ScNiGe (P-62m)

ScNiGe was built from ScCuGe (P-62m) by replacing Cu by Ni.

We optimised the atoms and lattice with plane-wave r2SCAN in our DFT code, keeping the symmetry. For comparison we relaxed it with PBEsol (our DFT code).

Computing times, on virtual CPUs of a shared AMD EPYC server
Method | k-points | One run
r2SCAN (our DFT code) | 5×5×8 | 64 s on 1 CPU
PBEsol (our DFT code) | 5×5×8 | 41 s on 1 CPU
r2SCAN+rVV10 (VASP) | 5×5×8 | not given
TASK (VASP) | 5×5×8 | not given
HSE06 (our DFT code) | 5×5×8 | 2 min on 4 CPUs
HISS (our DFT code) | 5×5×8 | 1.7 min on 4 CPUs
One run is the wall time to compute the 9-atom cell from scratch, at fixed geometry with those k-points, plus any analysis of its bands, orbitals and charges, which differs between methods.

The properties listed below are for a state with no moment on Ni. The resistivity is only the part that phonons cause in a perfect, ordered crystal, by the Boltzmann equation with harmonic phonons and no thermal expansion. In tests, half of 74 compounds measured 1.1 to 2 times r2SCAN's value, or 1.2 to 2.1 times PBEsol's, in part from their defects. A quarter measured more, carbides often several times as much, and a few about a third less than was computed. The mean over directions is the inverse of the mean conductivity, and is near a polycrystal's value.

The crystal is hexagonal (P-62m). Its primitive cell in fractional coordinates:
a, b, c = 6.358, 6.358, 3.931 Å; α, β, γ = 90°, 90°, 120°
Sc 0.4307 0 0
Sc 0.5693 0.5693 0
Sc 0 0.4307 0
Ni 0.7645 0 0.5
Ni 0.2355 0.2355 0.5
Ni 0 0.7645 0.5
Ge 0 0 0
Ge 0.3333 0.6667 0.5
Ge 0.6667 0.3333 0.5

Formation energy (eV/atom): r2SCAN gives −0.814, PBEsol gives −0.839
Volume per atom (Å³): r2SCAN gives 15.29, PBEsol gives 14.97
Resistivity from phonons at 300 K (mean over directions), in μΩ cm: r2SCAN gives 27.9, PBEsol gives 28.1
Bulk modulus (GPa): PBEsol gives 136

It has no band gap in r2SCAN, and the states at the Fermi level are mainly Ni d and Sc d. It has none in HSE06 or HISS either.

A sample of this composition has been made, with a cell that fits Pnma (Heying et al., 2015).

At 0 K, r2SCAN finds no imaginary vibration in a supercell of 108 atoms.